Tetragonal RhAlCu6 from first principles

RhAlCu6 was built from RhNiCu6 (P4/mmm) by replacing Ni by Al.

How was it computed?
Structure relaxed by r2SCAN in our DFT code. Relaxed separately: PBEsol (our DFT code) and the machine-learned potential PET-OMat-S.

Computing times, on virtual CPUs of a shared AMD EPYC server
Method | k-points | One run
r2SCAN (our DFT code) | 10×10×5 | 62 s on 1 CPU
PBEsol (our DFT code) | 10×10×5 | 43 s on 1 CPU
MS2 (VASP) | 10×10×5 | not given
HSE06 (our DFT code) | 8×8×4 | 1.9 min on 4 CPUs
HISS (our DFT code) | 8×8×4 | 1.9 min on 4 CPUs
PET-OMat-S | n/a | under 1 s on 1 CPU
One run is the wall time to compute the 8-atom cell from scratch, at fixed geometry with those k-points, plus any analysis of its bands, orbitals and charges, which differs between methods.

The resistivity is only the part that phonons cause in a perfect, ordered crystal, by the Boltzmann equation with harmonic phonons and no thermal expansion. In tests, half of 74 compounds measured 1.1 to 2 times r2SCAN's value, or 1.2 to 2.1 times PBEsol's, in part from their defects. A quarter measured more, carbides often several times as much, and a few about a third less than was computed. The mean over directions is the inverse of the mean conductivity, and is near a polycrystal's value.

What does the calculation predict?
Property | Method and value
Formation energy (eV/atom) | r2SCAN gives −0.101, PBEsol gives −0.092, PET-OMat-S gives −0.092
Volume per atom (Å³) | r2SCAN gives 12.09, PBEsol gives 11.97, PET-OMat-S gives 12.45
Resistivity from phonons at 300 K (mean over directions), in μΩ cm | r2SCAN gives 6.46, PBEsol gives 6.46
Bulk modulus (GPa) | PBEsol gives 173, PET-OMat-S gives 151

It has no band gap in r2SCAN. It has none in HSE06 or HISS either.

What is known of its stability?
At 0 K, r2SCAN finds no imaginary vibration in a supercell of 256 atoms.

Where are the atoms?
data_RhAlCu6
_symmetry_space_group_name_H-M 'P4/mmm'
_symmetry_Int_Tables_number 123
_cell_length_a 3.742
_cell_length_b 3.742
_cell_length_c 6.907
_cell_angle_alpha 90
_cell_angle_beta 90
_cell_angle_gamma 90
loop_
_atom_site_label
_atom_site_fract_x
_atom_site_fract_y
_atom_site_fract_z
Al1 0 0 0
Cu1 0.5 0.5 0
Cu2 0.5 0.5 0.5
Cu3 0 0.5 0.2465
Rh1 0 0 0.5